Cubic Gd3Al2Sb3P6 from first principles

The starting structure is that of Ag3Sn2Ge3P6 (I-43m), with Ag replaced by Gd, Sn replaced by Al, and Ge replaced by Sb.

VASP relaxed the atoms and the lattice in PBE+U, with PBE PAW potentials (Al, P, Sb, Gd), a 520 eV cutoff, Gaussian smearing of 0.1 eV, U = 6 eV on Gd f and 3×3×3 k-points along the computed cell's own vectors. The spins are collinear and spin–orbit coupling is left out, so no moment has an orbital part. An atom's moment is the part within a sphere round it, so the atoms' moments needn't add up to the cell's. In a test, a search of spin orders like the one below ended with antiparallel spins for three in four known antiferromagnets, and with parallel ones for seven in eight ferromagnets.

Computing times, on virtual CPUs of a shared Intel Xeon server
Method | k-points | Work | Runs | Total CPU time
PBE+U (VASP) | 3×3×3 | 1 cell of 28 atoms, relaxed | 6 | 11 h
A total includes any relaxation, mostly from another method's geometry, and further runs for band edges, spin states, other properties or references, whose cells and meshes can differ.

A machine-learned potential finds that the relaxed structure, once disturbed, distorts and gains about 480 meV per atom or more. The PBE+U formation energy is against the pure elements, each relaxed by the same method, and has no fitted corrections. In a test on known compounds, such values lay typically 0.05 eV per atom from measured enthalpies, and over 0.18 in one case of ten. It doesn't show whether the crystal is stable against other compounds.

Net spin moment of the 28-atom cell: PBE+U gives 45.40 μB
Formation energy: PBE+U gives −0.029 eV/atom
Volume: PBE+U gives 26.47 Å³ per atom

In PBE+U the state given has parallel spins, and no gap or one of under 0.1 eV. Its spins started with sizes of 7 μB on Gd. The crystal was first relaxed from a start with parallel spins, and two other patterns of signs were then tried at that geometry. The first state is the one given. The nearest other had antiparallel spins that don't cancel, with a net moment of 30.80 μB for this cell, and lay 18 meV per atom of Gd above it. An order that wasn't tried may lie lower. The relaxation kept the symmetry of the atoms and their starting spins. Any distortions of under 0.02 Å were then averaged out.

The crystal is cubic (I-43m). Its 28-atom cell in POSCAR format:
Gd3Al2Sb3P6
1.0
-5.7013 5.7013 5.7013
5.7013 -5.7013 5.7013
5.7013 5.7013 -5.7013
Al P Sb Gd
4 12 6 6
Direct
0.4113 0.4113 0.4113
0.5887 0 0
0 0 0.5887
0 0.5887 0
0.5062 0.5062 0.7041
0 0.4938 0.1979
0.4938 0 0.1979
0.5062 0.7041 0.5062
0.1979 0.4938 0
0.4938 0.1979 0
0.8021 0.8021 0.2959
0.8021 0.2959 0.8021
0.7041 0.5062 0.5062
0.1979 0 0.4938
0 0.1979 0.4938
0.2959 0.8021 0.8021
0.25 0.75 0.5
0.75 0.25 0.5
0.75 0.5 0.25
0.5 0.75 0.25
0.25 0.5 0.75
0.5 0.25 0.75
0.2268 0.2268 0
0.7732 0.7732 0
0 0.2268 0.2268
0 0.7732 0.7732
0.7732 0 0.7732
0.2268 0 0.2268

Spin moments in μB, in the same order of atoms:
PBE+U: −0.01 −0.01 −0.01 −0.01 −0.03 −0.03 −0.03 −0.03 −0.03 −0.03 −0.03 −0.03 −0.03 −0.03 −0.03 −0.03 0.00 0.00 0.00 0.00 0.00 0.00 7.05 7.05 7.05 7.05 7.05 7.05